Relaxed structures: Zr3TiO8

In Zr3TiO8, one Zr atom in 6 (site 1 of 2) was replaced by Sc, Hf or Bi. All runs used one cell of 24 atoms, in which the atoms and the lattice relaxed.

Zr3TiO8 (Cmmm), relaxed in r2SCAN (our DFT code):
{"group": "Cmmm", "cell": {"a": 6.776, "b": 6.795, "c": 6.374}, "sites": [["O", "4g", 0.2054, 0.5, 0], ["O", "4h", 0.1939, 0.5, 0.5], ["O", "8n", 0, 0.1896, 0.2363], ["Ti", "2a", 0, 0, 0], ["Zr", "2d", 0, 0, 0.5], ["Zr", "4l", 0, 0.5, 0.2449]]}

Zr3TiO8 (Cmmm), relaxed in vdW-DF3-opt2 (Quantum ESPRESSO):
{"group": "Cmmm", "cell": {"a": 6.789, "b": 6.805, "c": 6.376}, "sites": [["O", "4g", 0.2054, 0.5, 0], ["O", "4h", 0.1942, 0.5, 0.5], ["O", "8n", 0, 0.19, 0.2365], ["Ti", "2a", 0, 0, 0], ["Zr", "2d", 0, 0, 0.5], ["Zr", "4l", 0, 0.5, 0.2451]]}

Sc substituting for Zr (site 1 of 2) in Zr3TiO8 (Cmmm), 1 in 6, relaxed in r2SCAN (our DFT code):
24
Lattice="6.7722 0 0 0 -6.8053 0 3.3861 3.4027 -6.3545" pbc="T T T"
Ti 3.386 -3.403 -6.348
Ti 6.772 0 -6.301
O 3.386 -2.104 -4.862
O 6.772 -1.282 -4.867
O 6.772 1.282 -4.867
O 3.386 2.104 -4.862
Sc 6.772 -3.403 -4.783
Zr 3.386 0 -4.794
Zr 3.386 -3.403 -3.161
O 5.448 -3.403 -3.179
O 8.096 -3.403 -3.179
O 2.071 0 -3.175
O 4.701 0 -3.175
Zr 6.772 0 -3.193
Zr 6.772 -3.403 -1.608
O 6.772 -5.509 -1.502
O 3.386 -4.702 -1.502
O 3.386 -2.104 -1.502
O 6.772 -1.296 -1.502
Zr 3.386 0 -1.512
O 1.394 -3.403 -0.005
O 5.378 -3.403 -0.005
O 1.971 0 -0.008
O 4.801 0 -0.008

Sc substituting for Zr (site 1 of 2) in Zr3TiO8 (Cmmm), 1 in 6, relaxed in PBEsol (our DFT code):
24
Lattice="6.7542 0 0 0 -6.7833 0 3.3771 3.3917 -6.3223" pbc="T T T"
Ti 3.377 -3.392 -6.317
Ti 6.754 0 -6.27
Sc 6.754 -3.392 -4.758
O 3.377 -2.096 -4.836
O 6.754 -1.281 -4.841
Zr 3.377 0 -4.768
O 6.754 1.281 -4.841
O 3.377 2.096 -4.836
O 5.433 -3.392 -3.166
O 8.075 -3.392 -3.166
O 2.064 0 -3.158
O 4.69 0 -3.158
Zr 6.754 0 -3.177
Zr 3.377 -3.392 -3.144
Zr 6.754 -3.392 -1.601
O 6.754 -5.49 -1.495
O 3.377 -4.687 -1.494
O 3.377 -2.096 -1.494
O 6.754 -1.293 -1.495
Zr 3.377 0 -1.505
O 1.389 -3.392 -0.006
O 5.365 -3.392 -0.006
O 1.966 0 -0.007
O 4.788 0 -0.007

Sc substituting for Zr (site 1 of 2) in Zr3TiO8 (Cmmm), 1 in 6, relaxed in r2SCAN+D3(BJ)-ATM (our DFT code):
24
Lattice="6.7597 0 0 0 -6.7914 0 3.3799 3.3957 -6.3471" pbc="T T T"
Ti 3.38 -3.396 -6.342
Ti 6.76 0 -6.296
O 3.38 -2.1 -4.856
O 6.76 -1.281 -4.861
O 6.76 1.281 -4.861
O 3.38 2.1 -4.856
Sc 6.76 -3.396 -4.777
Zr 3.38 0 -4.788
Zr 3.38 -3.396 -3.158
O 5.438 -3.396 -3.177
O 8.081 -3.396 -3.177
O 2.067 0 -3.17
O 4.693 0 -3.17
Zr 6.76 0 -3.19
Zr 6.76 -3.396 -1.606
O 6.76 -5.497 -1.5
O 3.38 -4.692 -1.499
O 3.38 -2.099 -1.499
O 6.76 -1.294 -1.5
Zr 3.38 0 -1.51
O 1.392 -3.396 -0.005
O 5.367 -3.396 -0.005
O 1.967 0 -0.006
O 4.793 0 -0.006

Sc substituting for Zr (site 1 of 2) in Zr3TiO8 (Cmmm), 1 in 6, relaxed in HSE06 (our DFT code):
24
Lattice="6.7511 0 0 0 -6.7896 0 3.3756 3.3948 -6.3371" pbc="T T T"
Ti 3.376 -3.395 -6.333
Ti 6.751 0 -6.281
O 3.376 -2.103 -4.853
O 6.751 -1.273 -4.855
O 6.751 1.273 -4.855
O 3.376 2.103 -4.853
Sc 6.751 -3.395 -4.769
Zr 3.376 0 -4.778
Zr 3.376 -3.395 -3.165
O 5.432 -3.395 -3.166
O 8.07 -3.395 -3.166
O 2.067 0 -3.168
O 4.685 0 -3.168
Zr 6.751 0 -3.172
Zr 6.751 -3.395 -1.605
O 6.751 -5.499 -1.495
O 3.376 -4.687 -1.496
O 3.376 -2.102 -1.496
O 6.751 -1.29 -1.495
Zr 3.376 0 -1.512
O 1.392 -3.395 -0.004
O 5.359 -3.395 -0.004
O 1.972 0 -0.01
O 4.779 0 -0.01

Hf substituting for Zr (site 1 of 2) in Zr3TiO8 (Cmmm), 1 in 6, relaxed in r2SCAN (our DFT code):
24
Lattice="6.7718 0 0 0 -6.7868 0 3.3859 3.3934 -6.3652" pbc="T T T"
Ti 3.386 -3.393 -6.36
O 5.384 -3.393 -6.351
O 8.16 -3.393 -6.351
Ti 6.772 0 -6.361
O 3.386 -2.105 -4.863
O 6.772 -1.295 -4.861
O 6.772 1.295 -4.861
O 3.386 2.105 -4.863
Hf 6.772 -3.393 -4.807
Zr 3.386 0 -4.806
Zr 3.386 -3.393 -3.182
O 5.461 -3.393 -3.199
O 8.083 -3.393 -3.199
O 2.073 0 -3.18
O 4.699 0 -3.18
Zr 6.772 0 -3.182
Zr 6.772 -3.393 -1.564
Zr 3.386 0 -1.553
O 6.772 -5.499 -1.505
O 3.386 -4.68 -1.505
O 3.386 -2.106 -1.505
O 6.772 -1.287 -1.505
O 1.391 -3.393 -0.004
O 5.381 -3.393 -0.004

Hf substituting for Zr (site 1 of 2) in Zr3TiO8 (Cmmm), 1 in 6, relaxed in PBEsol (our DFT code):
24
Lattice="6.7567 0 0 0 -6.767 0 3.3784 3.3835 -6.3338" pbc="T T T"
Ti 3.378 -3.383 -6.33
O 5.372 -3.383 -6.322
O 8.142 -3.383 -6.322
Ti 6.757 0 -6.332
Hf 6.757 -3.384 -4.782
O 3.378 -2.098 -4.837
O 6.757 -1.291 -4.837
Zr 3.378 0 -4.781
O 6.757 1.291 -4.837
O 3.378 2.098 -4.837
Zr 3.378 -3.384 -3.167
O 5.446 -3.384 -3.18
O 8.067 -3.384 -3.18
O 2.067 0 -3.164
O 4.69 0 -3.164
Zr 6.757 0 -3.167
Zr 6.757 -3.383 -1.557
O 6.757 -5.482 -1.498
O 3.378 -4.668 -1.497
O 3.378 -2.099 -1.497
O 6.757 -1.285 -1.498
Zr 3.378 0 -1.547
O 1.386 -3.384 -0.003
O 5.371 -3.384 -0.003

Hf substituting for Zr (site 1 of 2) in Zr3TiO8 (Cmmm), 1 in 6, relaxed in vdW-DF3-opt2 (Quantum ESPRESSO):
24
Lattice="6.7844 0 0 0 -6.7971 0 3.3922 3.3985 -6.3687" pbc="T T T"
Ti 3.392 -3.399 -6.364
O 5.394 -3.399 -6.355
O 8.175 -3.399 -6.355
Ti 6.784 0 -6.365
O 3.392 -2.106 -4.863
O 6.784 -1.3 -4.862
O 6.784 1.3 -4.862
O 3.392 2.106 -4.863
Hf 6.784 -3.399 -4.808
Zr 3.392 0 -4.807
Zr 3.392 -3.399 -3.183
O 5.47 -3.399 -3.2
O 8.099 -3.399 -3.2
O 2.075 0 -3.182
O 4.71 0 -3.182
Zr 6.784 0 -3.184
Zr 6.784 -3.399 -1.566
Zr 3.392 0 -1.555
O 6.784 -5.505 -1.507
O 3.392 -4.69 -1.507
O 3.392 -2.107 -1.507
O 6.784 -1.292 -1.507
O 1.394 -3.399 -0.004
O 5.391 -3.399 -0.004

Hf substituting for Zr (site 1 of 2) in Zr3TiO8 (Cmmm), 1 in 6, relaxed in r2SCAN+D3(BJ)-ATM (our DFT code):
24
Lattice="6.759 0 0 0 -6.7736 0 3.3795 3.3868 -6.3587" pbc="T T T"
Ti 3.38 -3.387 -6.357
O 5.372 -3.387 -6.344
O 8.146 -3.387 -6.344
O 3.38 -2.1 -4.857
O 6.759 -1.293 -4.856
O 6.759 1.293 -4.856
O 3.38 2.1 -4.857
Hf 6.759 -3.387 -4.802
Zr 3.379 0 -4.801
Zr 3.38 -3.387 -3.182
O 5.45 -3.387 -3.195
O 8.068 -3.387 -3.195
O 2.069 0 -3.176
O 4.69 0 -3.176
Zr 6.759 0 -3.182
Zr 6.759 -3.387 -1.563
Zr 3.379 0 -1.551
O 6.759 -5.488 -1.502
O 3.38 -4.672 -1.502
O 3.38 -2.102 -1.502
O 6.759 -1.285 -1.502
O 1.389 -3.387 -0.003
Ti 3.38 -3.387 0
O 5.37 -3.387 -0.003

Hf substituting for Zr (site 1 of 2) in Zr3TiO8 (Cmmm), 1 in 6, relaxed in HSE06 (our DFT code):
24
Lattice="6.7521 0 0 0 -6.7699 0 3.3761 3.3849 -6.3471" pbc="T T T"
Ti 3.376 -3.385 -6.338
O 5.369 -3.385 -6.34
O 8.135 -3.385 -6.34
Ti 6.752 0 -6.339
O 3.376 -2.105 -4.851
O 3.376 2.105 -4.851
Hf 6.752 -3.385 -4.794
O 6.752 -1.284 -4.85
Zr 3.376 0 -4.793
O 6.752 1.284 -4.85
Zr 3.376 -3.385 -3.168
O 5.446 -3.385 -3.185
O 8.058 -3.385 -3.185
O 2.07 0 -3.174
O 4.683 0 -3.174
Zr 6.752 0 -3.166
Zr 6.752 -3.385 -1.557
Zr 3.376 0 -1.551
O 6.752 -5.489 -1.501
O 3.376 -4.665 -1.5
O 3.376 -2.104 -1.5
O 6.752 -1.281 -1.501
O 1.383 -3.385 -0.003
O 5.369 -3.385 -0.003

Bi substituting for Zr (site 1 of 2) in Zr3TiO8 (Cmmm), 1 in 6, spin-polarized, relaxed in r2SCAN (our DFT code):
24
Lattice="6.8228 0 0 0 -6.8272 0 3.4114 3.4136 -6.44" pbc="T T T"
Ti 3.411 -3.414 -6.429
O 4.804 0 -6.423
O 8.841 0 -6.423
Bi 6.823 -3.414 -4.876
O 3.411 -2.129 -4.913
O 6.823 -1.231 -4.91
Zr 3.411 0 -4.864
O 6.823 1.231 -4.91
O 3.411 2.129 -4.913
Zr 3.411 -3.414 -3.223
O 2.094 0 -3.232
O 4.729 0 -3.232
Zr 6.823 0 -3.162
O 5.465 -3.414 -3.13
O 8.181 -3.414 -3.13
Zr 3.411 0 -1.616
O 6.823 -5.526 -1.535
O 3.411 -4.708 -1.507
Zr 6.823 -3.414 -1.539
O 3.411 -2.119 -1.507
O 6.823 -1.301 -1.535
O 1.948 0 -0.117
O 4.875 0 -0.117
Ti 3.411 -3.414 -0.039

Bi substituting for Zr (site 1 of 2) in Zr3TiO8 (Cmmm), 1 in 6, spin-polarized, relaxed in PBEsol (our DFT code):
24
Lattice="6.811 0 0 0 -6.8087 0 3.4055 3.4043 -6.4104" pbc="T T T"
Ti 3.405 -3.404 -6.395
O 4.794 0 -6.392
O 8.828 0 -6.392
Bi 6.811 -3.404 -4.855
O 3.405 -2.123 -4.889
O 6.811 -1.222 -4.887
O 6.811 1.222 -4.887
O 3.405 2.123 -4.889
Zr 3.405 0 -4.841
Zr 3.405 -3.404 -3.206
O 2.089 0 -3.22
O 4.722 0 -3.22
O 5.452 -3.404 -3.11
O 8.17 -3.404 -3.11
Zr 6.811 0 -3.14
Zr 3.405 0 -1.615
O 6.811 -5.51 -1.528
O 3.405 -4.696 -1.5
Zr 6.811 -3.404 -1.53
O 3.405 -2.113 -1.5
O 6.811 -1.299 -1.528
O 1.942 0 -0.127
O 4.869 0 -0.127
Ti 3.405 -3.404 -0.038

Bi substituting for Zr (site 1 of 2) in Zr3TiO8 (Cmmm), 1 in 6, spin-polarized, relaxed in r2SCAN+D3(BJ)-ATM (our DFT code):
24
Lattice="6.8093 0 0 0 -6.8129 0 3.4047 3.4064 -6.433" pbc="T T T"
Ti 3.405 -3.406 -6.422
O 4.797 0 -6.416
O 8.822 0 -6.416
Bi 6.809 -3.406 -4.871
O 3.405 -2.124 -4.907
O 6.809 -1.23 -4.905
Zr 3.405 0 -4.858
O 6.809 1.23 -4.905
O 3.405 2.124 -4.907
Zr 3.405 -3.406 -3.219
O 2.089 0 -3.229
O 4.72 0 -3.229
Zr 6.809 0 -3.158
O 5.455 -3.406 -3.128
O 8.164 -3.406 -3.128
Zr 3.405 0 -1.615
O 6.809 -5.514 -1.533
O 3.405 -4.699 -1.506
Zr 6.809 -3.406 -1.537
O 3.405 -2.114 -1.506
O 6.809 -1.299 -1.533
O 1.944 0 -0.116
O 4.865 0 -0.116
Ti 3.405 -3.406 -0.037
